Relaxed structures: Bi4S3Te3

One point defect at a time was put into Bi4S3Te3: S-on-Te antisite (site 2 of 3); Te-on-Bi antisite (site 3 of 4). The perfect cell has 30 atoms. Its lattice was held, and the atoms relaxed.

Bi4S3Te3 (Cm), relaxed in r2SCAN+D3(BJ) (VASP):
{"group": "Cm", "cell": {"a": 7.264, "b": 4.194, "c": 19.978, "beta": 96.96}, "sites": [["Bi", "2a", 0.1923, 0.5, 0.0781], ["Bi", "2a", 0.1985, 0, 0.5959], ["Bi", "2a", 0.3001, 0, 0.8994], ["Bi", "2a", 0.3064, 0.5, 0.4181], ["S", "2a", 0.0019, 0.5, 0.5056], ["S", "2a", 0.111, 0.5, 0.8323], ["S", "2a", 0.496, 0.5, 0.9883], ["Te", "2a", 0.1092, 0, 0.3269], ["Te", "2a", 0.3894, 0, 0.1691], ["Te", "2a", 0.3953, 0.5, 0.6862]]}

A neutral S-on-Te antisite (site 2 of 3) in Bi4S3Te3 (Cm), 30-atom cell, relaxed in r2SCAN+D3(BJ) (VASP):
30
Lattice="-6.2907 -3.6319 0 6.2907 -3.6319 0 2.0969 1.2106 19.8307" pbc="T T T"
Bi 2.094 -6.049 1.529
Bi 0.008 -2.417 1.531
Bi 4.196 -2.426 1.529
Te 0.002 -4.843 3.335
Te 4.195 -4.841 3.335
Te 2.099 -1.209 3.34
Te -2.09 -3.628 6.524
Te 2.087 -3.628 6.527
Te -0.001 -0.01 6.527
Bi -4.196 -2.422 8.347
Bi -0.002 -2.422 8.318
Bi 4.192 -2.423 8.347
S 0 -4.893 10.085
S 4.15 -4.817 10.085
S 2.139 -1.186 10.085
Bi -2.044 -3.601 11.877
Bi 2.046 -3.601 11.879
Bi 0.001 -0.06 11.879
S 0 -2.421 13.241
Te -4.193 -2.421 13.66
Te 4.195 -2.421 13.66
S -0.001 -4.824 16.473
S -2.082 -1.221 16.473
S 2.081 -1.22 16.473
Bi -2.091 -3.629 17.805
Bi 2.089 -3.629 17.803
Bi -0.001 -0.008 17.803
S 2.096 -6.051 19.587
S 0.001 -2.421 19.563
S 4.195 -2.423 19.587

A neutral S-on-Te antisite (site 2 of 3) in Bi4S3Te3 (Cm), 30-atom cell, relaxed in rev-vdW-DF2 (VASP):
30
Lattice="-6.3241 -3.6512 0 6.3241 -3.6512 0 2.108 1.2171 19.5349" pbc="T T T"
Bi 2.107 -6.083 1.535
Bi 0.007 -2.43 1.537
Bi 4.218 -2.437 1.535
Te 0.001 -4.868 3.365
Te -2.107 -1.216 3.365
Te 2.11 -1.216 3.373
Te -2.102 -3.648 6.345
Te 2.098 -3.647 6.348
Te -0.001 -0.011 6.348
Bi 2.105 -6.086 8.189
Bi -0.003 -2.436 8.169
Bi 4.214 -2.436 8.189
S 0.001 -4.917 9.927
S 4.174 -4.843 9.927
S 2.15 -1.193 9.926
Bi -2.053 -3.619 11.721
Bi 2.058 -3.619 11.723
Bi 0.003 -0.06 11.723
S 0.001 -2.433 13.112
Te -4.214 -2.433 13.524
Te 4.218 -2.433 13.524
S -0.003 -4.851 16.163
S -2.095 -1.228 16.163
S 2.092 -1.226 16.163
Bi -2.107 -3.651 17.52
Bi 2.102 -3.65 17.518
Bi -0.002 -0.005 17.518
S 2.106 -6.083 19.299
S 0.001 -2.434 19.279
S 4.217 -2.437 19.299

A neutral Te-on-Bi antisite (site 3 of 4) in Bi4S3Te3 (Cm), 30-atom cell, spin-polarized, relaxed in r2SCAN+D3(BJ) (VASP):
30
Lattice="-6.2907 -3.6319 0 6.2907 -3.6319 0 2.0969 1.2106 19.8307" pbc="T T T"
Bi 4.205 -2.456 1.527
Bi -4.178 -2.412 1.532
Bi -0.024 -2.394 1.527
Te 0 -4.843 3.294
Te 2.097 -1.21 3.294
Te -2.104 -1.215 3.384
Te -2.095 -3.634 6.498
Te 2.096 -3.629 6.498
Te 0.005 0.003 6.502
Bi -4.194 -2.421 8.305
Bi 0.002 -2.421 8.309
Bi 4.195 -2.42 8.309
S 0.001 -4.847 10.048
S 2.094 -1.207 10.048
S -2.084 -1.203 10.053
Bi -2.094 -3.629 11.828
Bi 2.101 -3.631 11.828
Bi 0 0 11.84
Te -4.181 -2.414 13.632
Te 0.004 -2.43 13.623
Te 4.188 -2.414 13.623
S -0.048 -4.868 16.527
S 2.051 -1.24 16.527
S -1.968 -1.136 16.516
Te -0.014 -0.008 17.491
Bi -2.101 -3.661 17.962
Bi 2.07 -3.621 17.962
S 0.006 -2.548 19.563
S -4.117 -2.377 19.593
S 4.087 -2.352 19.563

A neutral Te-on-Bi antisite (site 3 of 4) in Bi4S3Te3 (Cm), 30-atom cell, spin-polarized, relaxed in rev-vdW-DF2 (VASP):
30
Lattice="-6.3241 -3.6512 0 6.3241 -3.6512 0 2.108 1.2171 19.5349" pbc="T T T"
Bi -4.205 -2.428 1.489
Bi -0.005 -2.424 1.49
Bi 4.223 -2.443 1.49
Te 0.003 -4.867 3.298
Te -2.109 -1.218 3.339
Te 2.11 -1.215 3.298
Te -2.11 -3.654 6.325
Te 2.105 -3.651 6.325
Te -0.001 -0.001 6.328
Bi -4.219 -2.436 8.161
Bi -0.004 -2.436 8.163
Bi 4.212 -2.437 8.163
S 0 -4.881 9.902
S -2.096 -1.21 9.904
S 2.097 -1.21 9.902
Bi -2.107 -3.651 11.685
Bi 2.109 -3.65 11.685
Bi 0.001 0 11.718
Te 0.001 -2.457 13.514
Te -4.195 -2.422 13.512
Te 4.197 -2.422 13.514
S -0.007 -4.988 16.243
S 2.001 -1.164 16.243
S -1.979 -1.143 16.244
Te -0.006 -0.004 17.474
Bi -2.109 -3.658 17.591
Bi 2.102 -3.649 17.591
S 0.002 -2.492 19.244
S -4.174 -2.41 19.249
S 4.167 -2.403 19.244
